Trigonal Au9In3BiSb2 from first principles

Au9In3BiSb2 was built from Au3InBi (P3m1; itself made from Au3In2 by substitution) by replacing 66.7% of the Bi by Sb in an ordered pattern.

VASP relaxed the cell in r2SCAN, with PBE PAW potentials (In_d, Sb, Au, Bi_d), a 450 eV cutoff, Gaussian smearing of 0.1 eV. A copy was also relaxed with PBEsol (VASP) and the machine-learned potential SevenNet-l3i5.

Computing times, on virtual CPUs of a shared Intel Xeon server
Method | k-points | One run
r2SCAN (VASP) | 5×5×5 | not given
r2SCAN (GPAW) | 5×5×5 | 5.4 min on 8 CPUs
PBEsol (VASP) | 5×5×5 | not given
SevenNet-l3i5 | n/a | under 1 s on 1 CPU
One run is the wall time to compute the 15-atom cell from scratch, at fixed geometry with those k-points, plus any analysis of its bands, orbitals and charges, which differs between methods.

A machine-learned potential finds that this structure, once disturbed, distorts and gains at least 17 meV per atom. The density of states is a broadened average over interpolated bands, and can be 20% or more from the value at the Fermi level itself.

data_Au9In3BiSb2
_symmetry_space_group_name_H-M 'R3'
_symmetry_Int_Tables_number 146
_cell_length_a 8.089
_cell_length_b 8.089
_cell_length_c 18.017
_cell_angle_alpha 90
_cell_angle_beta 90
_cell_angle_gamma 120
loop_
_atom_site_label
_atom_site_fract_x
_atom_site_fract_y
_atom_site_fract_z
In1 0.0032 0.6663 0.2362
Au1 0 0 0.2599
Au2 0 0 0.6044
Au3 0 0 0.9309
Au4 0.3345 0.3206 0.0736
Au5 0.3282 0.0046 0.3216
Sb1 0 0 0.1033
Bi1 0 0 0.4351
Sb2 0 0 0.7722

Method | Formation energy (eV/atom) | Volume per atom (Å³) | Density of states within 0.4 eV of E_F (states/eV per atom)
r2SCAN | −0.070 | 22.69 | 0.31
PBEsol | −0.064 | 21.89 | 0.34
SevenNet-l3i5 | −0.096 | 23.11 | n/a

It has no band gap in r2SCAN.

At 0 K, SevenNet-l3i5 finds a vibration that is very soft or unstable.